Relaxed structures from a DFT study of interstitial Zn in In2O3 (Ia-3)

They can include metastable forms, forms that only their symmetry keeps from distorting, and reference structures, such as a clean host or a free molecule. Many lattices were held, and may come from another functional.

A supercell with the defect (32 In, 48 O and 1 Zn atoms, charge +2), relaxed in r2SCAN:
81
Lattice="0 0 -10.1756 0 10.1756 0 10.1756 0 0" pbc="T T T"
In 5.077 -0.001 -10.169
In 2.552 7.973 -10.172
O 3.517 1.342 -9.178
O 6.507 3.742 -9.199
O 1.421 6.431 -9.187
O 8.691 8.767 -9.186
Zn 1.208 1.207 -8.965
O 9.305 1.356 -8.855
O 6.431 0.989 -8.754
O 0.997 3.517 -8.833
O 3.752 4.131 -8.772
O 6.064 6.512 -8.829
O 4.122 8.738 -8.806
O 1.321 9.304 -8.819
O 8.844 6.019 -8.748
In 5.074 2.556 -7.962
In 10.162 7.609 -7.961
In 7.973 0.004 -7.624
In 2.213 5.074 -7.62
In 7.266 5.093 -7.629
In 3.007 10.055 -7.511
In 5.121 7.602 -7.269
In 10.055 2.666 -7.17
O 1.342 0.998 -6.661
O 8.784 4.181 -6.456
O 3.748 6.047 -6.517
O 6.441 9.211 -6.514
O 4.131 1.404 -6.423
O 6.047 3.658 -6.428
O 0.976 6.508 -6.434
O 9.217 8.771 -6.447
O 8.739 1.37 -6.054
O 6.522 6.431 -6.052
O 1.404 3.752 -6.044
O 3.719 8.784 -5.994
In -0.001 0.007 -5.099
In 2.555 2.213 -5.102
In 7.602 2.906 -5.055
In 5.093 5.093 -5.083
In 10.174 5.111 -5.059
In 2.547 7.266 -5.082
In 7.635 7.979 -5.091
In 5.116 10.175 -5.064
O 1.428 8.844 -4.156
O 6.512 1.347 -4.112
O 3.658 3.748 -4.129
O 8.736 6.432 -4.119
O 3.741 0.977 -3.668
O 0.989 1.422 -3.745
O 9.21 3.661 -3.735
O 6.431 4.124 -3.654
O 1.346 6.064 -3.663
O 4.123 6.522 -3.744
O 6.056 8.736 -3.743
O 8.832 9.217 -3.661
In 5.093 2.547 -2.91
In 10.163 7.607 -2.945
In 2.906 5.121 -2.573
In 2.215 10.162 -2.567
In 7.231 10.163 -2.569
In 7.978 5.085 -2.541
In 0.004 2.552 -2.202
In 5.085 7.635 -2.197
O 8.767 0.99 -1.484
O 4.18 3.719 -1.391
O 1.369 4.122 -1.437
O 6.432 6.056 -1.439
O 0.99 8.692 -1.409
O 3.729 9.217 -1.405
O 6.019 1.428 -1.332
O 9.216 6.515 -1.343
O 8.77 3.729 -0.959
O 3.661 6.441 -0.965
O 6.515 8.832 -0.959
O 1.356 1.321 -0.87
In 9.888 9.888 -0.288
In 2.664 3.006 -0.12
In 7.609 2.215 -0.013
In 0.007 5.077 -0.001
In 5.111 5.116 -0.001
In 7.606 7.231 -0.012

A supercell with the defect (64 In, 96 O and 1 Zn atoms, charge +2), relaxed in r2SCAN:
161
Lattice="-10.1756 -10.1756 0 -10.1756 0 -10.1756 0 -10.1756 -10.1756" pbc="T T T"
O -11.607 -11.53 -19.379
O -14.291 -13.836 -19.018
O -16.611 -16.234 -18.933
In -13.09 -15.252 -17.819
In -12.387 -10.177 -17.812
In -10.183 -7.635 -17.47
In -15.234 -12.754 -17.45
O -16.612 -14.299 -16.694
O -13.924 -11.146 -16.694
O -8.836 -9.207 -16.682
O -16.234 -18.933 -16.611
O -14.298 -16.694 -16.613
O -11.151 -11.608 -16.606
O -18.932 -16.611 -16.234
O -13.835 -13.927 -16.229
O -11.606 -8.837 -16.232
In -15.27 -15.27 -15.27
In -17.819 -13.09 -15.252
In -12.715 -12.377 -15.271
In -10.182 -10.176 -15.263
In -7.633 -7.977 -15.271
In -12.754 -17.45 -15.235
In -10.173 -15.238 -15.237
In -15.236 -10.174 -15.237
O -13.836 -19.018 -14.291
O -16.693 -16.613 -14.298
O -11.618 -13.926 -14.292
O -8.748 -11.519 -14.307
O -13.843 -8.822 -14.292
O -11.145 -16.694 -13.924
O -16.229 -13.836 -13.927
O -14.291 -11.618 -13.926
O -9.193 -8.761 -13.87
O -11.144 -6.514 -13.91
O -13.926 -16.229 -13.835
O -19.018 -14.291 -13.836
O -8.822 -14.292 -13.843
O -11.519 -11.146 -13.822
O -6.433 -9.207 -13.837
In -15.252 -17.819 -13.09
In -10.182 -12.752 -13.115
In -17.449 -15.235 -12.754
In -13.115 -10.182 -12.752
In -12.377 -15.271 -12.716
In -7.966 -10.187 -12.734
In -2.893 -10.185 -12.714
In -12.375 -5.084 -12.724
In -10.176 -17.812 -12.387
In -15.271 -12.716 -12.377
In -5.084 -12.724 -12.376
In -10.174 -7.621 -12.372
O -11.577 -9.188 -11.658
O -11.529 -19.379 -11.607
O -8.836 -16.232 -11.606
O -13.925 -14.291 -11.618
O -9.188 -11.657 -11.577
O -16.606 -11.152 -11.608
O -6.45 -11.132 -11.577
O -5.989 -6.466 -11.568
O -8.805 -6.058 -11.615
O -11.146 -13.823 -11.519
O -19.379 -11.607 -11.529
O -4.144 -8.751 -11.511
O -14.307 -8.748 -11.52
O -11.139 -3.678 -11.522
O -11.607 -16.606 -11.152
O -16.694 -13.925 -11.146
O -6.513 -13.91 -11.145
O -13.822 -11.519 -11.146
O -3.678 -11.522 -11.138
O -11.577 -6.45 -11.132
O -8.817 -8.852 -11.032
In -10.452 -10.452 -10.452
In -7.51 -7.166 -10.297
In -7.634 -17.47 -10.183
In -10.176 -15.263 -10.182
In -15.237 -15.237 -10.174
In -12.752 -13.116 -10.182
In -17.812 -12.387 -10.177
In -7.621 -12.372 -10.175
In -15.263 -10.182 -10.176
In -5.103 -10.174 -10.173
In -12.734 -7.966 -10.187
In -2.556 -7.972 -10.182
In -10.173 -5.103 -10.174
In -12.714 -2.893 -10.185
O -8.761 -13.87 -9.193
O -11.657 -11.577 -9.188
O -16.682 -8.836 -9.207
O -6.673 -8.832 -9.177
O -13.837 -6.433 -9.207
O -3.67 -6.435 -9.201
O -8.745 -3.801 -9.201
Zn -8.95 -8.953 -8.953
O -11.03 -8.818 -8.853
O -9.206 -16.682 -8.836
O -14.292 -13.843 -8.822
O -16.232 -11.606 -8.837
O -6.058 -11.615 -8.805
O -8.852 -11.032 -8.817
O -13.869 -9.193 -8.761
O -0.995 -8.757 -8.835
O -9.176 -6.672 -8.833
O -6.422 -6.049 -8.769
O -11.511 -4.144 -8.751
O -8.835 -0.995 -8.757
O -11.519 -14.308 -8.748
O -3.802 -9.201 -8.745
In -10.187 -12.734 -7.966
In -15.271 -7.633 -7.977
In -5.099 -7.62 -7.962
In -10.182 -2.556 -7.972
In -7.977 -15.271 -7.633
In -17.47 -10.183 -7.635
In -12.371 -10.175 -7.622
In -7.962 -5.099 -7.621
In -2.886 -5.097 -7.621
In -7.167 -10.297 -7.51
In -5.086 -2.542 -7.287
In -10.296 -7.51 -7.168
O -8.832 -9.177 -6.672
O -11.131 -11.578 -6.45
O -13.909 -11.145 -6.514
O -1.347 -6.066 -6.508
O -11.567 -5.99 -6.466
O -6.426 -4.127 -6.517
O -9.206 -13.837 -6.433
O -6.049 -8.769 -6.423
O -4.126 -6.516 -6.426
O -9.201 -3.67 -6.435
O -11.614 -8.805 -6.059
O -3.659 -3.74 -6.061
O -6.508 -1.348 -6.066
O -6.465 -11.568 -5.989
O -8.769 -6.423 -6.05
In -12.724 -12.375 -5.084
In -10.174 -10.173 -5.103
In -7.62 -7.963 -5.099
In -2.542 -7.287 -5.087
In -5.079 -5.079 -5.079
In -0.006 -5.093 -5.09
In -7.621 -2.886 -5.097
In -5.089 -0.007 -5.093
O -8.751 -11.511 -4.144
O -6.516 -6.426 -4.127
O -1.425 -3.74 -4.122
O -9.201 -8.745 -3.802
O -11.522 -11.139 -3.678
O -6.435 -9.201 -3.67
O -3.74 -6.061 -3.659
O -6.061 -3.659 -3.74
O -4.122 -1.425 -3.74
In -10.184 -12.714 -2.893
In -5.096 -7.621 -2.887
In -7.972 -10.182 -2.556
In -7.287 -5.087 -2.543
O -3.74 -4.122 -1.425
O -6.066 -6.509 -1.347
O -8.757 -8.835 -0.995
In -5.093 -5.09 -0.007
In -0.008 -0.008 -0.008

A supercell with the defect (32 In, 48 O and 1 Zn atoms, charge +2), relaxed in HSE06:
81
Lattice="0 0 -10.1514 0 10.1514 0 10.1514 0 0" pbc="T T T"
O 3.503 1.34 -9.158
O 6.488 3.728 -9.179
O 1.413 6.412 -9.168
O 8.673 8.743 -9.172
Zn 1.211 1.21 -8.941
O 9.277 1.35 -8.832
O 0.994 3.502 -8.812
O 3.74 4.118 -8.755
O 6.049 6.491 -8.811
O 4.11 8.717 -8.789
O 1.32 9.276 -8.801
O 6.412 0.984 -8.739
O 8.819 6.003 -8.732
In 5.06 2.547 -7.947
In 10.135 7.586 -7.947
In 7.954 0 -7.61
In 2.205 5.06 -7.604
In 7.245 5.078 -7.613
In 3.003 10.029 -7.496
In 5.107 7.581 -7.255
In 10.029 2.655 -7.149
O 1.34 0.993 -6.649
O 3.735 6.031 -6.503
O 6.425 9.184 -6.501
O 4.118 1.397 -6.412
O 6.032 3.648 -6.417
O 8.761 4.165 -6.444
O 0.973 6.488 -6.424
O 9.191 8.747 -6.438
O 8.717 1.363 -6.042
O 1.397 3.74 -6.034
O 6.502 6.414 -6.043
O 3.708 8.76 -5.987
In 10.147 0.001 -5.09
In 2.548 2.204 -5.092
In 5.078 5.078 -5.074
In 10.147 5.097 -5.05
In 2.539 7.245 -5.074
In 7.614 7.957 -5.082
In 5.102 10.147 -5.055
In 7.581 2.897 -5.045
O 6.492 1.341 -4.103
O 3.649 3.735 -4.12
O 8.715 6.415 -4.112
O 1.42 8.819 -4.148
O 3.729 0.972 -3.664
O 0.984 1.413 -3.74
O 9.185 3.65 -3.727
O 1.342 6.048 -3.66
O 4.109 6.502 -3.738
O 6.041 8.714 -3.737
O 8.807 9.188 -3.659
O 6.414 4.108 -3.65
In 5.078 2.538 -2.907
In 10.136 7.585 -2.941
In 2.897 5.106 -2.571
In 2.205 10.134 -2.566
In 7.211 10.135 -2.566
In 7.958 5.07 -2.539
In 0 2.542 -2.199
In 5.07 7.613 -2.194
O 8.743 0.98 -1.479
O 4.165 3.708 -1.392
O 1.363 4.109 -1.435
O 6.416 6.04 -1.437
O 0.98 8.672 -1.409
O 3.714 9.19 -1.404
O 6.004 1.42 -1.333
O 9.188 6.493 -1.345
O 8.748 3.713 -0.961
O 3.651 6.424 -0.967
O 6.494 8.806 -0.964
O 1.351 1.32 -0.875
In 9.868 9.867 -0.284
In 2.656 3.002 -0.123
In 7.586 2.204 -0.017
In 0.002 5.061 -0.005
In 5.097 5.101 -0.005
In 7.586 7.211 -0.016
In 2.542 7.953 0
In 5.062 10.147 0.001

A supercell with the defect (32 In, 48 O and 1 Zn atoms, charge +2), relaxed in PBEsol:
81
Lattice="0 0 -10.1698 0 10.1698 0 10.1698 0 0" pbc="T T T"
In 2.549 7.968 -10.167
In 5.071 10.167 -10.167
O 3.518 1.339 -9.178
O 6.498 3.736 -9.197
O 1.417 6.426 -9.183
O 8.684 8.76 -9.182
Zn 1.206 1.206 -8.965
O 9.293 1.355 -8.853
O 6.426 0.987 -8.754
O 0.992 3.518 -8.831
O 3.747 4.126 -8.77
O 6.059 6.505 -8.827
O 4.117 8.732 -8.805
O 1.318 9.292 -8.815
O 8.835 6.016 -8.748
In 5.068 2.551 -7.964
In 10.154 7.602 -7.961
In 7.968 0.002 -7.622
In 2.206 5.068 -7.619
In 7.258 5.087 -7.628
In 3.003 10.048 -7.51
In 5.115 7.595 -7.267
In 10.049 2.66 -7.167
O 1.34 0.992 -6.652
O 8.776 4.175 -6.454
O 3.742 6.042 -6.515
O 6.435 9.201 -6.513
O 4.127 1.4 -6.424
O 6.042 3.655 -6.428
O 0.973 6.498 -6.434
O 9.207 8.763 -6.447
O 8.732 1.364 -6.053
O 6.514 6.423 -6.053
O 1.4 3.746 -6.044
O 3.717 8.775 -5.995
In 10.167 0.003 -5.099
In 2.552 2.205 -5.102
In 7.596 2.903 -5.055
In 5.087 5.086 -5.084
In 10.166 5.105 -5.059
In 2.542 7.257 -5.083
In 7.628 7.972 -5.092
In 5.112 10.166 -5.065
O 1.422 8.834 -4.154
O 6.505 1.343 -4.111
O 3.655 3.741 -4.128
O 8.728 6.425 -4.119
O 3.737 0.973 -3.672
O 0.987 1.416 -3.745
O 9.202 3.657 -3.735
O 6.424 4.117 -3.656
O 1.343 6.059 -3.665
O 4.118 6.514 -3.746
O 6.051 8.728 -3.745
O 8.824 9.208 -3.664
In 5.087 2.541 -2.913
In 10.153 7.6 -2.947
In 2.904 5.114 -2.575
In 2.209 10.154 -2.568
In 7.223 10.153 -2.57
In 7.973 5.078 -2.542
In 0.003 2.548 -2.202
In 5.079 7.627 -2.197
O 8.761 0.988 -1.487
O 4.176 3.716 -1.395
O 1.365 4.117 -1.438
O 6.425 6.051 -1.442
O 0.989 8.683 -1.41
O 3.724 9.206 -1.407
O 6.017 1.422 -1.335
O 9.208 6.505 -1.346
O 8.764 3.723 -0.964
O 3.658 6.434 -0.969
O 6.506 8.823 -0.962
O 1.356 1.317 -0.878
In 9.881 9.88 -0.29
In 2.661 3.003 -0.122
In 7.603 2.208 -0.016
In 0.004 5.071 -0.003
In 5.105 5.111 -0.004
In 7.601 7.223 -0.017
